Relaxed structures: Ti2AgAl5

The amount of W in Ti2AgAl5 was varied, by putting it in place of one Ti atom (site 2 of 2) in cells of 32 and 16 atoms. In each cell the atoms and the lattice relaxed.

W substituting for Ti (site 2 of 2) in Ti2AgAl5 (P2), 12.5% W, relaxed in PBEsol (VASP):
32
Lattice="3.4259 5.5784 -4.645 -3.4259 5.5784 4.645 6.4933 5.5784 4.6202" pbc="T T T"
Ti 1.701 2.871 -2.269
Al 1.713 5.609 -2.303
Al 4.184 7.025 -2.327
W 2.48 4.202 -0.006
Al 0.028 5.443 -0.012
Al 2.48 6.945 -0.006
Ag -0.003 8.304 0.036
Ag 4.962 8.304 -0.048
Ti 2.48 9.705 -0.006
Ti 7.439 9.758 -0.019
Al -0.003 11.102 0.025
Al 4.963 11.102 -0.037
Ti -1.696 2.887 2.336
Ti 3.258 2.871 2.256
Al 0.798 4.168 2.273
Al -1.681 5.621 2.319
Al 3.247 5.609 2.291
Al 0.775 7.025 2.315
Al 5.71 7.024 2.283
Ti 3.23 8.465 2.296
Al 5.698 9.757 2.276
Al 3.214 11.199 2.313
Al 5.743 12.603 2.325
Al 0.736 9.746 2.359
Al -0.946 7.009 4.639
Al 4.014 7.001 4.626
Ag 1.554 8.284 4.641
Ag 6.473 8.284 4.612
Ti 4.014 9.748 4.626
Al 1.506 11.022 4.645
Al 4.014 12.581 4.626
Al 2.329 9.757 6.977

W substituting for Ti (site 2 of 2) in Ti2AgAl5 (P2), 25% W, relaxed in PBEsol (VASP):
16
Lattice="3.4241 0 -4.6112 1.5585 5.5526 4.6172 1.5585 -5.5526 4.6172" pbc="T T T"
Ag 4.957 -2.867 0.033
Ti 2.491 -1.378 0.003
Al 2.491 1.441 0.003
Al 4.94 5.429 0.004
Ti 3.266 2.873 2.249
Al 0.779 -1.382 2.309
Al 3.312 0.043 2.314
Al 0.779 1.371 2.309
Ti 3.275 -2.679 2.374
W 4.05 -1.356 4.62
Al 1.601 -0.124 4.619
Al 4.05 1.408 4.62
Ag 1.584 2.685 4.59
Al 2.338 -1.437 6.926
Al 4.787 0.043 6.926
Al 2.338 1.483 6.926
